Orthorhombic Ni5In from first principles

The starting structure is a calculated one from the Alexandria database (agm002295393).

Structure relaxed by PBEsol in the program VASP. Also run on that structure: r2SCAN-L (VASP). Relaxed separately: r2SCAN (VASP).

Computing times, on virtual CPUs of a shared Intel Xeon server
Method | k-points | One run
PBEsol (VASP) | 11×11×10 | 3.2 min on 6 CPUs
r2SCAN-L (VASP) | 11×11×10 | 4.7 min on 8 CPUs
r2SCAN (VASP) | 11×11×10 | 5.3 min on 16 CPUs
One run is the wall time to compute the 6-atom cell from scratch, at fixed geometry with those k-points, plus any analysis of its bands, orbitals and charges, which differs between methods.

r2SCAN-L is an orbital-free form of r2SCAN, which takes the density's Laplacian in place of the kinetic energy density. The density of states is a broadened average over interpolated bands, and can be 20% or more from the value at the Fermi level itself. The spins were started parallel.

Formation energy (eV/atom): PBEsol gives −0.035
Spin moment per atom (μB): PBEsol gives 0.20, r2SCAN-L gives 0.29, r2SCAN gives 0.40
Volume per atom (Å³): PBEsol gives 11.75
Density of states within 0.4 eV of E_F (states/eV per atom): PBEsol gives 1.41, r2SCAN-L gives 1.15, r2SCAN gives 0.99

It has no band gap in PBEsol, and the states at the Fermi level are mainly Ni d.

The crystal is orthorhombic (Cmmm). Its primitive cell in extended XYZ format, in Å:
6
Lattice="1.819 -5.362 0 1.819 5.362 0 0 0 3.6146" pbc="T T T"
Ni 0 0 0
Ni 1.819 -1.886 0
Ni 1.819 1.886 0
Ni 1.819 -3.494 1.807
Ni 1.819 3.494 1.807
In 1.819 0 1.807